ZnCd2Sn3O6 (Cm)

This crystal was derived from CdSnO2 (Cm; itself made from SnO by substitution) by replacing 33.3% of the Cd by Zn in an ordered pattern.

VASP relaxed the cell in PBEsol, with PBE PAW potentials (O, Zn, Cd, Sn_d), a 520 eV cutoff, Gaussian smearing of 0.02 eV. That geometry also served for r2SCAN (VASP). A copy was also relaxed with the machine-learned potential SevenNet-l3i5+D3(BJ).

Computing times, on virtual CPUs of a shared server
Method | k-points | One run
PBEsol (VASP) | 5×5×5 | 3.1 min on 8 CPUs
r2SCAN (VASP) | 5×5×5 | 18 min on 16 CPUs
SevenNet-l3i5+D3(BJ) | n/a | under 1 s on 1 CPU
One run is the wall time to compute the 12-atom cell from scratch, at fixed geometry with those k-points, plus any analysis of its bands, orbitals and charges, which differs between methods.

Property | Method and value
Band gap (eV) | PBEsol gives 1.01, r2SCAN gives 1.51
Formation energy (eV/atom) | PBEsol gives −1.280, SevenNet-l3i5+D3(BJ) gives −1.182
Volume per atom (Å³) | PBEsol gives 17.59, SevenNet-l3i5+D3(BJ) gives 18.09
Harmonic-mean electron mass (m_e) | PBEsol gives 0.186
Harmonic-mean hole mass (m_e) | PBEsol gives 0.32

In PBEsol the gap is direct.

At 0 K, SevenNet-l3i5+D3(BJ) finds almost no stiffness against one strain. Its PBEsol energy of mixing from CdSnO2 and ZnSnO2 in the Cm structure is +9 meV/atom.

The crystal is monoclinic (Cm). Its primitive cell in extended XYZ format, in Å:
12
Lattice="7.9202 -2.7557 -2.2113 7.9202 2.7557 -2.2113 -1.3523 0 5.2138" pbc="T T T"
O 10.557 -1.336 1.762
O 10.557 1.336 1.762
O 9.22 1.291 -2.572
O 9.22 -1.291 -2.572
O 6.575 -1.322 -1.75
O 6.575 1.322 -1.75
Zn 8.913 0 1.452
Cd 2.876 0 0.229
Cd 14.26 0 -0.24
Sn 13.399 0 -2.796
Sn 8.3 0 -1.223
Sn 3.669 0 2.809

Zn has 4 O at 2.04 to 2.14 Å.